Relaxed structures: Cs2MoF5

Biaxial strain was applied to Cs2MoF5 in the (001) plane. Positive strain is tensile. Indices refer to the conventional cell of the ordered crystal (P4/mmm). The atoms and the rest of the lattice relaxed, so that the only stress is the imposed one.

Cs2MoF5 (P4/mmm), spin-polarized, not the ground state, relaxed in HSE06:
{"group": "P4/mmm", "cell": {"a": 6.755, "c": 4.167}, "sites": [["Cs", "2e", 0, 0.5, 0.5], ["F", "1b", 0, 0, 0.5], ["F", "4j", 0.2129, 0.2129, 0], ["Mo", "1a", 0, 0, 0]]}

Cs2MoF5 (P4/mmm), spin-polarized, not the ground state, relaxed in PBEsol:
{"group": "P4/mmm", "cell": {"a": 6.581, "c": 4.14}, "sites": [["Cs", "2e", 0, 0.5, 0.5], ["F", "1b", 0, 0, 0.5], ["F", "4j", 0.2182, 0.2182, 0], ["Mo", "1a", 0, 0, 0]]}

Cs2MoF5 (P4/mmm), spin-polarized, not the ground state, relaxed in r2SCAN+D3(BJ)-ATM:
{"group": "P4/mmm", "cell": {"a": 6.594, "c": 4.163}, "sites": [["Cs", "2e", 0, 0.5, 0.5], ["F", "1b", 0, 0, 0.5], ["F", "4j", 0.2186, 0.2186, 0], ["Mo", "1a", 0, 0, 0]]}

Cs2MoF5 (P4/mmm), -1.5% biaxial strain in the (001) plane, spin-polarized, not the ground state, relaxed in HSE06:
{"group": "P4/mmm", "cell": {"a": 6.655, "c": 4.18}, "sites": [["Cs", "2e", 0, 0.5, 0.5], ["F", "1b", 0, 0, 0.5], ["F", "4j", 0.2158, 0.2158, 0], ["Mo", "1a", 0, 0, 0]]}

Cs2MoF5 (P4/mmm), -1.5% biaxial strain in the (001) plane, spin-polarized, not the ground state, relaxed in PBEsol:
{"group": "P4/mmm", "cell": {"a": 6.483, "c": 4.154}, "sites": [["Cs", "2e", 0, 0.5, 0.5], ["F", "1b", 0, 0, 0.5], ["F", "4j", 0.2212, 0.2212, 0], ["Mo", "1a", 0, 0, 0]]}

Cs2MoF5 (P4/mmm), -1.5% biaxial strain in the (001) plane, spin-polarized, not the ground state, relaxed in r2SCAN:
{"group": "P4/mmm", "cell": {"a": 6.544, "c": 4.182}, "sites": [["Cs", "2e", 0, 0.5, 0.5], ["F", "1b", 0, 0, 0.5], ["F", "4j", 0.2201, 0.2201, 0], ["Mo", "1a", 0, 0, 0]]}

Cs2MoF5 (P4/mmm), -1.5% biaxial strain in the (001) plane, spin-polarized, not the ground state, relaxed in r2SCAN+D3(BJ)-ATM:
{"group": "P4/mmm", "cell": {"a": 6.496, "c": 4.178}, "sites": [["Cs", "2e", 0, 0.5, 0.5], ["F", "1b", 0, 0, 0.5], ["F", "4j", 0.2215, 0.2215, 0], ["Mo", "1a", 0, 0, 0]]}

Cs2MoF5 (P4/mmm), -0.75% biaxial strain in the (001) plane, spin-polarized, not the ground state, relaxed in HSE06:
{"group": "P4/mmm", "cell": {"a": 6.705, "c": 4.173}, "sites": [["Cs", "2e", 0, 0.5, 0.5], ["F", "1b", 0, 0, 0.5], ["F", "4j", 0.2144, 0.2144, 0], ["Mo", "1a", 0, 0, 0]]}

Cs2MoF5 (P4/mmm), -0.75% biaxial strain in the (001) plane, spin-polarized, not the ground state, relaxed in PBEsol:
{"group": "P4/mmm", "cell": {"a": 6.532, "c": 4.147}, "sites": [["Cs", "2e", 0, 0.5, 0.5], ["F", "1b", 0, 0, 0.5], ["F", "4j", 0.2197, 0.2197, 0], ["Mo", "1a", 0, 0, 0]]}

Cs2MoF5 (P4/mmm), -0.75% biaxial strain in the (001) plane, spin-polarized, not the ground state, relaxed in r2SCAN:
{"group": "P4/mmm", "cell": {"a": 6.594, "c": 4.174}, "sites": [["Cs", "2e", 0, 0.5, 0.5], ["F", "1b", 0, 0, 0.5], ["F", "4j", 0.2186, 0.2186, 0], ["Mo", "1a", 0, 0, 0]]}

Cs2MoF5 (P4/mmm), -0.75% biaxial strain in the (001) plane, spin-polarized, not the ground state, relaxed in r2SCAN+D3(BJ)-ATM:
{"group": "P4/mmm", "cell": {"a": 6.545, "c": 4.17}, "sites": [["Cs", "2e", 0, 0.5, 0.5], ["F", "1b", 0, 0, 0.5], ["F", "4j", 0.22, 0.22, 0], ["Mo", "1a", 0, 0, 0]]}

Cs2MoF5 (P4/mmm), +0.75% biaxial strain in the (001) plane, spin-polarized, not the ground state, relaxed in HSE06:
{"group": "P4/mmm", "cell": {"a": 6.807, "c": 4.161}, "sites": [["Cs", "2e", 0, 0.5, 0.5], ["F", "1b", 0, 0, 0.5], ["F", "4j", 0.2115, 0.2115, 0], ["Mo", "1a", 0, 0, 0]]}

Cs2MoF5 (P4/mmm), +0.75% biaxial strain in the (001) plane, spin-polarized, not the ground state, relaxed in PBEsol:
{"group": "P4/mmm", "cell": {"a": 6.631, "c": 4.134}, "sites": [["Cs", "2e", 0, 0.5, 0.5], ["F", "1b", 0, 0, 0.5], ["F", "4j", 0.2167, 0.2167, 0], ["Mo", "1a", 0, 0, 0]]}

Cs2MoF5 (P4/mmm), +0.75% biaxial strain in the (001) plane, spin-polarized, not the ground state, relaxed in r2SCAN:
{"group": "P4/mmm", "cell": {"a": 6.694, "c": 4.161}, "sites": [["Cs", "2e", 0, 0.5, 0.5], ["F", "1b", 0, 0, 0.5], ["F", "4j", 0.2156, 0.2156, 0], ["Mo", "1a", 0, 0, 0]]}

Cs2MoF5 (P4/mmm), +0.75% biaxial strain in the (001) plane, spin-polarized, not the ground state, relaxed in r2SCAN+D3(BJ)-ATM:
{"group": "P4/mmm", "cell": {"a": 6.644, "c": 4.155}, "sites": [["Cs", "2e", 0, 0.5, 0.5], ["F", "1b", 0, 0, 0.5], ["F", "4j", 0.2171, 0.2171, 0], ["Mo", "1a", 0, 0, 0]]}

Cs2MoF5 (P4/mmm), +1.5% biaxial strain in the (001) plane, spin-polarized, not the ground state, relaxed in HSE06:
{"group": "P4/mmm", "cell": {"a": 6.857, "c": 4.156}, "sites": [["Cs", "2e", 0, 0.5, 0.5], ["F", "1b", 0, 0, 0.5], ["F", "4j", 0.2101, 0.2101, 0], ["Mo", "1a", 0, 0, 0]]}

Cs2MoF5 (P4/mmm), +1.5% biaxial strain in the (001) plane, spin-polarized, not the ground state, relaxed in PBEsol:
{"group": "P4/mmm", "cell": {"a": 6.68, "c": 4.128}, "sites": [["Cs", "2e", 0, 0.5, 0.5], ["F", "1b", 0, 0, 0.5], ["F", "4j", 0.2153, 0.2153, 0], ["Mo", "1a", 0, 0, 0]]}

Cs2MoF5 (P4/mmm), +1.5% biaxial strain in the (001) plane, spin-polarized, not the ground state, relaxed in r2SCAN:
{"group": "P4/mmm", "cell": {"a": 6.743, "c": 4.155}, "sites": [["Cs", "2e", 0, 0.5, 0.5], ["F", "1b", 0, 0, 0.5], ["F", "4j", 0.2142, 0.2142, 0], ["Mo", "1a", 0, 0, 0]]}

Cs2MoF5 (P4/mmm), +1.5% biaxial strain in the (001) plane, spin-polarized, not the ground state, relaxed in r2SCAN+D3(BJ)-ATM:
{"group": "P4/mmm", "cell": {"a": 6.693, "c": 4.149}, "sites": [["Cs", "2e", 0, 0.5, 0.5], ["F", "1b", 0, 0, 0.5], ["F", "4j", 0.2157, 0.2157, 0], ["Mo", "1a", 0, 0, 0]]}

Cs2MoF5 (P4/mmm), +1.5% biaxial strain in the (001) plane, other dimensions held, spin-polarized, not the ground state, relaxed in HSE06:
{"group": "P4/mmm", "cell": {"a": 6.857, "c": 4.167}, "sites": [["Cs", "2e", 0, 0.5, 0.5], ["F", "1b", 0, 0, 0.5], ["F", "4j", 0.2101, 0.2101, 0], ["Mo", "1a", 0, 0, 0]]}

Cs2MoF5 (P4/mmm), +1.5% biaxial strain in the (001) plane, other dimensions held, spin-polarized, not the ground state, relaxed in PBEsol:
{"group": "P4/mmm", "cell": {"a": 6.68, "c": 4.14}, "sites": [["Cs", "2e", 0, 0.5, 0.5], ["F", "1b", 0, 0, 0.5], ["F", "4j", 0.2152, 0.2152, 0], ["Mo", "1a", 0, 0, 0]]}

Cs2MoF5 (P4/mmm), +1.5% biaxial strain in the (001) plane, other dimensions held, spin-polarized, not the ground state, relaxed in r2SCAN:
{"group": "P4/mmm", "cell": {"a": 6.743, "c": 4.167}, "sites": [["Cs", "2e", 0, 0.5, 0.5], ["F", "1b", 0, 0, 0.5], ["F", "4j", 0.2142, 0.2142, 0], ["Mo", "1a", 0, 0, 0]]}

Cs2MoF5 (P4/mmm), +1.5% biaxial strain in the (001) plane, other dimensions held, spin-polarized, not the ground state, relaxed in r2SCAN+D3(BJ)-ATM:
{"group": "P4/mmm", "cell": {"a": 6.693, "c": 4.162}, "sites": [["Cs", "2e", 0, 0.5, 0.5], ["F", "1b", 0, 0, 0.5], ["F", "4j", 0.2156, 0.2156, 0], ["Mo", "1a", 0, 0, 0]]}
